Relaxed structures: Fe

Films of Fe with (001) faces were cut to different thicknesses. Each has the bulk's composition, and bare surfaces. The in-plane lattice was held at the bulk's, and all atoms relaxed.

The (001) surface of Fe (Im-3m), 18.4 Å film, spin-polarized, relaxed in PBE:
13
Lattice="2.8317 0 0 0 2.8317 0 0 0 29.9844" pbc="T T F"
Fe 1.416 1.416 6.475
Fe 0 0 7.867
Fe 1.416 1.416 9.327
Fe 0 0 10.75
Fe 1.416 1.416 12.164
Fe 0 0 13.579
Fe 1.416 1.416 14.992
Fe 0 0 16.405
Fe 1.416 1.416 17.82
Fe 0 0 19.234
Fe 1.416 1.416 20.657
Fe 0 0 22.117
Fe 1.416 1.416 23.51
